Relaxed structures: NbMo2

Films of NbMo2 with (001) faces were cut to different thicknesses. Each has the bulk's composition, and bare surfaces. The in-plane lattice was held at the bulk's, and all atoms relaxed.

NbMo2 (I4/mmm), relaxed in r2SCAN (our DFT code):
{"group": "I4/mmm", "cell": {"a": 3.192, "c": 9.621}, "sites": [["Mo", "4e", 0, 0, 0.3295], ["Nb", "2a", 0, 0, 0]]}

NbMo2 (I4/mmm), relaxed in optPBE-vdW (VASP):
{"group": "I4/mmm", "cell": {"a": 3.209, "c": 9.666}, "sites": [["Mo", "4e", 0, 0, 0.3299], ["Nb", "2a", 0, 0, 0]]}

NbMo2 (I4/mmm), relaxed in r2SCAN+SOC (our DFT code):
{"group": "I4/mmm", "cell": {"a": 3.193, "c": 9.622}, "sites": [["Mo", "4e", 0, 0, 0.3295], ["Nb", "2a", 0, 0, 0]]}

The (001) surface of NbMo2 (I4/mmm), 4.8 Å film, relaxed in r2SCAN (our DFT code):
3
Lattice="3.1924 0 0 0 3.1924 0 0 0 16.2474" pbc="T T F"
Mo 0 0 6.681
Nb 1.596 1.596 8.124
Mo 0 0 9.567

The (001) surface of NbMo2 (I4/mmm), 4.8 Å film, relaxed in PBEsol (VASP):
3
Lattice="3.1694 0 0 0 3.1694 0 0 0 16.2474" pbc="T T F"
Mo 0 0 6.682
Nb 1.585 1.585 8.124
Mo 0 0 9.566

The (001) surface of NbMo2 (I4/mmm), 4.8 Å film, relaxed in optPBE-vdW (VASP):
3
Lattice="3.2091 0 0 0 3.2091 0 0 0 16.2474" pbc="T T F"
Mo 0 0 6.648
Nb 1.605 1.605 8.124
Mo 0 0 9.599

The (001) surface of NbMo2 (I4/mmm), 4.8 Å film, relaxed in r2SCAN+SOC (our DFT code):
3
Lattice="3.1928 0 0 0 3.1928 0 0 0 16.2474" pbc="T T F"
Mo 0 0 6.678
Nb 1.596 1.596 8.124
Mo 0 0 9.569

The (001) surface of NbMo2 (I4/mmm), 9.5 Å film, relaxed in r2SCAN (our DFT code):
6
Lattice="3.1924 0 0 0 3.1924 0 0 0 21.0208" pbc="T T F"
Mo 0 0 6.681
Nb 1.596 1.596 8.076
Mo 0 0 9.768
Mo 1.596 1.596 11.253
Nb 0 0 12.944
Mo 1.596 1.596 14.34

The (001) surface of NbMo2 (I4/mmm), 9.5 Å film, relaxed in PBEsol (VASP):
6
Lattice="3.1694 0 0 0 3.1694 0 0 0 21.0208" pbc="T T F"
Mo 0 0 6.694
Nb 1.585 1.585 8.099
Mo 0 0 9.756
Mo 1.585 1.585 11.265
Nb 0 0 12.922
Mo 1.585 1.585 14.327

The (001) surface of NbMo2 (I4/mmm), 9.5 Å film, relaxed in optPBE-vdW (VASP):
6
Lattice="3.2091 0 0 0 3.2091 0 0 0 21.0208" pbc="T T F"
Mo 0 0 6.639
Nb 1.605 1.605 8.063
Mo 0 0 9.754
Mo 1.605 1.605 11.266
Nb 0 0 12.958
Mo 1.605 1.605 14.381

The (001) surface of NbMo2 (I4/mmm), 9.5 Å film, relaxed in r2SCAN+SOC (our DFT code):
6
Lattice="3.1928 0 0 0 3.1928 0 0 0 21.0208" pbc="T T F"
Mo 0 0 6.681
Nb 1.596 1.596 8.077
Mo 0 0 9.768
Mo 1.596 1.596 11.253
Nb 0 0 12.944
Mo 1.596 1.596 14.34

The (001) surface of NbMo2 (I4/mmm), 14.3 Å film, relaxed in r2SCAN (our DFT code):
9
Lattice="3.1924 0 0 0 3.1924 0 0 0 25.7943" pbc="T T F"
Mo 0 0 6.662
Nb 1.596 1.596 8.063
Mo 0 0 9.743
Mo 1.596 1.596 11.261
Nb 0 0 12.897
Mo 1.596 1.596 14.533
Mo 0 0 16.052
Nb 1.596 1.596 17.731
Mo 0 0 19.133

The (001) surface of NbMo2 (I4/mmm), 14.3 Å film, relaxed in PBEsol (VASP):
9
Lattice="3.1694 0 0 0 3.1694 0 0 0 25.7943" pbc="T T F"
Mo 0 0 6.703
Nb 1.585 1.585 8.102
Mo 0 0 9.758
Mo 1.585 1.585 11.281
Nb 0 0 12.897
Mo 1.585 1.585 14.513
Mo 0 0 16.036
Nb 1.585 1.585 17.692
Mo 0 0 19.091

The (001) surface of NbMo2 (I4/mmm), 14.3 Å film, relaxed in optPBE-vdW (VASP):
9
Lattice="3.2091 0 0 0 3.2091 0 0 0 25.7943" pbc="T T F"
Mo 0 0 6.613
Nb 1.605 1.605 8.037
Mo 0 0 9.721
Mo 1.605 1.605 11.258
Nb 0 0 12.897
Mo 1.605 1.605 14.537
Mo 0 0 16.074
Nb 1.605 1.605 17.757
Mo 0 0 19.181

The (001) surface of NbMo2 (I4/mmm), 14.3 Å film, relaxed in r2SCAN+SOC (our DFT code):
9
Lattice="3.1928 0 0 0 3.1928 0 0 0 25.7943" pbc="T T F"
Mo 0 0 6.66
Nb 1.596 1.596 8.063
Mo 0 0 9.743
Mo 1.596 1.596 11.261
Nb 0 0 12.897
Mo 1.596 1.596 14.533
Mo 0 0 16.052
Nb 1.596 1.596 17.731
Mo 0 0 19.135

The (001) surface of NbMo2 (I4/mmm), 19.1 Å film, relaxed in r2SCAN (our DFT code):
12
Lattice="3.1924 0 0 0 3.1924 0 0 0 30.5677" pbc="T T F"
Mo 0 0 6.633
Nb 1.596 1.596 8.041
Mo 0 0 9.712
Mo 1.596 1.596 11.244
Nb 0 0 12.865
Mo 1.596 1.596 14.523
Mo 0 0 16.044
Nb 1.596 1.596 17.702
Mo 0 0 19.323
Mo 1.596 1.596 20.855
Nb 0 0 22.527
Mo 1.596 1.596 23.935

The (001) surface of NbMo2 (I4/mmm), 19.1 Å film, relaxed in PBEsol (VASP):
12
Lattice="3.1694 0 0 0 3.1694 0 0 0 30.5677" pbc="T T F"
Mo 0 0 6.69
Nb 1.585 1.585 8.097
Mo 0 0 9.745
Mo 1.585 1.585 11.282
Nb 0 0 12.882
Mo 1.585 1.585 14.524
Mo 0 0 16.044
Nb 1.585 1.585 17.686
Mo 0 0 19.286
Mo 1.585 1.585 20.823
Nb 0 0 22.47
Mo 1.585 1.585 23.878

The (001) surface of NbMo2 (I4/mmm), 19.1 Å film, relaxed in optPBE-vdW (VASP):
12
Lattice="3.2091 0 0 0 3.2091 0 0 0 30.5677" pbc="T T F"
Mo 0 0 6.573
Nb 1.605 1.605 8.004
Mo 0 0 9.68
Mo 1.605 1.605 11.229
Nb 0 0 12.853
Mo 1.605 1.605 14.515
Mo 0 0 16.052
Nb 1.605 1.605 17.715
Mo 0 0 19.339
Mo 1.605 1.605 20.888
Nb 0 0 22.563
Mo 1.605 1.605 23.995

The (001) surface of NbMo2 (I4/mmm), 19.1 Å film, relaxed in r2SCAN+SOC (our DFT code):
12
Lattice="3.1928 0 0 0 3.1928 0 0 0 30.5677" pbc="T T F"
Mo 0 0 6.63
Nb 1.596 1.596 8.04
Mo 0 0 9.712
Mo 1.596 1.596 11.244
Nb 0 0 12.866
Mo 1.596 1.596 14.523
Mo 0 0 16.045
Nb 1.596 1.596 17.702
Mo 0 0 19.324
Mo 1.596 1.596 20.856
Nb 0 0 22.527
Mo 1.596 1.596 23.938
